Computed properties of YMnTiSn2 (I-4m2)

This crystal was modelled from LaMnTiGe2 (I-4m2) by replacing Ge by Sn, then replacing La by Y.

Our DFT code relaxed the cell in PBEsol, with our DFT code's soft PAW datasets, plane waves to 420 eV, Gaussian smearing of 0.1 eV. That geometry also served for LDA (GPAW). A copy was also relaxed with the machine-learned potential MACE-MPA-0.

Computing times, on virtual CPUs of a shared AMD EPYC server
Method | k-points | One run
PBEsol (our DFT code) | 9×9×9 | 1.7 min on 2 CPUs
LDA (GPAW) | 9×9×9 | not given
r2SCAN (VASP) | 9×9×9 | not given
mBEEF (VASP) | 9×9×9 | not given
MACE-MPA-0 | n/a | under 1 s on 1 CPU
PBEsol+DMFT (w2dynamics) | 10×10×10 | not given
One run is the wall time to compute the 5-atom cell from scratch, at fixed geometry with those k-points, plus any analysis of its bands, orbitals and charges, which differs between methods. DMFT's k-points and times are for primitive cells, which can have fewer atoms, and one run covers its bands and all the iterations of its loop.

The formation energy's elemental references include antiferromagnetic fcc Mn. The density of states is a broadened average over interpolated bands, and can be 20% or more from the value at the Fermi level itself. Bulk YMnTiSn2 was computed with parallel spins. At its relaxed geometry under PBEsol, one antiparallel start ends within 15 meV per magnetic atom, so the true order is left open.

Tetragonal, I-4m2 (No. 119), with a = 4.099 Å, c = 12.497 Å
Ti 2c (0, 1/2, 1/4)
Mn 2d (1/2, 0, 1/4)
Sn 4e (0, 0, 0.3885)
Y 2a (0, 0, 0)

Property | Method and value
Formation energy (eV/atom) | MACE-MPA-0 gives −0.336
Spin moment per atom (μB) | LDA gives 0.29
Volume per atom (Å³) | MACE-MPA-0 gives 21.98
Bulk modulus (GPa) | MACE-MPA-0 gives 65
Density of states at E_F (states/eV per atom) | LDA gives 0.66

The hybrid HSE06 in our DFT code has no result, as its electronic state failed the program's own checks. Dynamical mean-field theory (PBEsol+DMFT in w2dynamics; U = 6 eV and J = 0.76 eV on Mn d; U = 3.7 eV and J = 0.57 eV on Ti d) describes the paramagnet at 600 K. Such results depend on U and J. The paramagnet is a bad metal, in which d electrons of Mn scatter too strongly to form quasiparticles, so it has no mass enhancement. It has unscreened d moments of up to 2.5 μB.

At 0 K, MACE-MPA-0 finds no imaginary vibration in a supercell of 20 atoms.